Relaxed structures: RbEuS2O8

One point defect at a time was put into RbEuS2O8: O vacancy (site 2 of 4); S vacancy. The perfect cell has 48 atoms. Its lattice was held, and the atoms relaxed.

RbEuS2O8 (C2/c), spin-polarized, relaxed in r2SCAN:
{"group": "C2/c", "cell": {"a": 13.49, "b": 5.395, "c": 9.565, "beta": 102.47}, "sites": [["Eu", "4e", 0, 0.1733, 0.25], ["O", "8f", 0.022, 0.1961, 0.9092], ["O", "8f", 0.1061, 0.4928, 0.1848], ["O", "8f", 0.117, 0.279, 0.4725], ["O", "8f", 0.1442, 0.0652, 0.7018], ["Rb", "4c", 0.25, 0.25, 0], ["S", "8f", 0.0867, 0.2655, 0.612]]}

A neutral O vacancy (site 2 of 4) in RbEuS2O8 (C2/c), 48-atom cell, spin-polarized, relaxed in PBEsol:
47
Lattice="6.7735 2.6984 0.0118 -6.7735 8.0952 -0.0118 4.7267 -2.6984 9.3068" pbc="T T T"
Rb -3.416 6.69 -0.001
Rb 3.397 4.141 0.148
O -1.622 3.943 0.278
O -1.886 9.265 0.266
O -0.488 1.059 0.747
O -0.404 6.497 0.83
S 0.945 1.44 0.946
S 1.032 6.816 1.072
O 1.062 2.736 1.655
O 1.562 0.345 1.751
O 1.176 8.125 1.754
O 1.582 5.719 1.925
Eu 6.297 1.716 2.187
Eu -0.498 4.467 2.346
O 4.241 3.009 2.75
O -2.508 5.771 2.786
O 4.785 5.38 2.98
O -2.053 8.172 2.967
S 4.879 4.044 3.615
S -1.939 6.858 3.644
O 6.302 3.627 3.787
O -0.512 6.506 3.889
O 7.561 1.217 4.372
O 0.611 3.942 4.441
Rb 2.402 1.46 4.546
Rb 2.449 6.617 4.571
O 4.19 4.092 4.936
O -2.683 6.922 4.935
O -1.573 4.31 5.497
O 5.392 1.552 5.554
S 6.868 1.418 5.67
S -0.128 4.005 5.732
O 0.019 2.703 6.426
O 7.427 2.523 6.5
O 0.393 5.122 6.579
Eu -1.761 6.23 7.03
Eu 5.185 3.731 7.1
O 3.18 2.375 7.418
O 2.994 7.697 7.409
O 3.629 -0.019 7.595
O 3.435 5.3 7.583
S 3.78 1.297 8.26
S 3.553 6.605 8.273
O 5.223 1.652 8.423
O 4.994 6.937 8.506
O 6.34 -1.158 8.921
O 6.488 4.166 9.081

A neutral O vacancy (site 2 of 4) in RbEuS2O8 (C2/c), 48-atom cell, spin-polarized, relaxed in r2SCAN:
47
Lattice="6.7448 2.6973 -0.0039 -6.7448 8.0919 0.0039 4.6851 -2.6973 9.337" pbc="T T T"
Rb -3.4 6.694 0.007
Rb 3.38 4.13 0.127
O -1.621 3.934 0.262
O -1.869 9.267 0.254
O -0.469 1.069 0.756
O -0.403 6.504 0.829
S 0.957 1.444 0.958
S 1.027 6.817 1.072
O 1.066 2.732 1.668
O 1.566 0.354 1.761
O 1.168 8.116 1.757
O 1.57 5.723 1.92
Eu 6.259 1.718 2.196
Eu -0.504 4.462 2.356
O 4.209 3.013 2.762
O -2.52 5.769 2.815
O 4.732 5.376 2.98
O -2.071 8.156 2.977
S 4.833 4.051 3.621
S -1.961 6.856 3.663
O 6.252 3.65 3.796
O -0.538 6.514 3.911
O 7.541 1.22 4.394
O 0.605 3.933 4.47
Rb 2.382 1.448 4.576
Rb 2.416 6.624 4.592
O 4.148 4.096 4.935
O -2.696 6.924 4.948
O -1.564 4.293 5.523
O 5.377 1.527 5.552
S 6.843 1.4 5.681
S -0.126 3.997 5.755
O 7.388 2.488 6.523
O 0.024 2.709 6.456
O 0.392 5.116 6.591
Eu 5.148 3.728 7.114
Eu -1.75 6.24 7.059
O 3.134 2.366 7.445
O 2.964 7.696 7.44
O 3.578 -0.015 7.611
O 3.404 5.313 7.608
S 3.729 1.289 8.279
S 3.52 6.609 8.297
O 5.167 1.637 8.44
O 4.956 6.935 8.526
O 6.31 -1.152 8.973
O 6.438 4.168 9.119

A neutral S vacancy in RbEuS2O8 (C2/c), 48-atom cell, spin-polarized, relaxed in PBEsol:
47
Lattice="6.7735 2.6984 0.0118 -6.7735 8.0952 -0.0118 4.7267 -2.6984 9.3068" pbc="T T T"
Rb -3.353 6.836 0.014
O -1.572 4.103 0.205
O -1.621 9.248 0.227
O -0.472 1.017 0.807
S 0.947 1.404 1.032
O -0.441 6.553 1.087
O 0.902 6.821 1.268
O 1.041 2.732 1.688
O 1.182 8.074 1.778
O 1.53 0.335 1.905
O 1.516 5.764 1.964
Eu 6.25 1.696 2.302
Eu -0.503 4.448 2.352
O 4.196 3.007 2.585
O 4.62 5.414 2.781
O -2.559 5.725 2.756
O -2.122 8.12 2.942
S 4.677 4.107 3.468
S -1.985 6.806 3.614
O -0.547 6.454 3.838
O 6.075 3.766 3.88
O 7.46 1.178 4.335
O 0.672 3.837 4.392
Rb 2.344 1.309 4.582
Rb 2.375 6.8 4.643
O 3.832 4.162 4.702
O -2.691 6.852 4.924
O 5.295 1.561 5.389
O -1.461 4.275 5.485
S 6.74 1.262 5.635
S -0.024 3.937 5.701
O 6.89 -0.016 6.371
O 7.283 2.402 6.436
O 0.095 2.637 6.424
O 0.562 5.037 6.524
Eu 5.169 3.664 6.578
Eu -1.482 6.336 6.956
O 3.19 2.366 7.264
O 3.268 7.704 7.393
O 3.762 5.304 7.577
O 3.897 0.057 7.657
S 3.874 1.432 8.209
S 3.854 6.626 8.248
O 5.258 1.978 8.383
O 5.275 6.995 8.489
O 6.415 -1.232 9.046
Rb 8.159 1.275 9.178

A neutral S vacancy in RbEuS2O8 (C2/c), 48-atom cell, spin-polarized, relaxed in r2SCAN:
47
Lattice="6.7448 2.6973 -0.0039 -6.7448 8.0919 0.0039 4.6851 -2.6973 9.337" pbc="T T T"
O -1.584 4.096 0.207
O -1.646 9.254 0.223
O -0.459 1.066 0.821
S 0.966 1.418 1.037
O -0.366 6.604 1.033
O 0.936 6.82 1.328
O 1.077 2.73 1.706
O 1.274 8.054 1.795
O 1.531 0.338 1.894
O 1.569 5.751 1.923
Eu 6.203 1.741 2.296
Eu -0.544 4.373 2.385
O 4.128 3.009 2.613
O 4.515 5.404 2.81
O -2.559 5.727 2.759
O -2.106 8.105 2.925
S 4.599 4.103 3.492
S -1.971 6.802 3.601
O -0.536 6.446 3.789
O 6.008 3.795 3.87
O 7.412 1.181 4.344
O 0.673 3.828 4.428
Rb 2.336 1.289 4.612
O 3.782 4.144 4.731
Rb 2.355 6.791 4.694
O -2.651 6.855 4.913
O 5.265 1.563 5.4
O -1.453 4.252 5.503
S 6.702 1.261 5.641
S -0.02 3.931 5.729
O 6.846 -0.013 6.368
O 7.248 2.387 6.442
O 0.102 2.647 6.46
O 0.551 5.036 6.54
Eu 5.131 3.671 6.627
Eu -1.495 6.336 6.992
O 3.137 2.371 7.319
O 3.223 7.709 7.434
O 3.677 5.318 7.602
O 3.815 0.062 7.677
S 3.811 1.423 8.242
S 3.786 6.624 8.283
O 5.197 1.941 8.42
O 5.206 6.964 8.535
O 6.377 -1.22 9.086
Rb 8.107 1.28 9.184
Rb 1.351 4.125 9.326
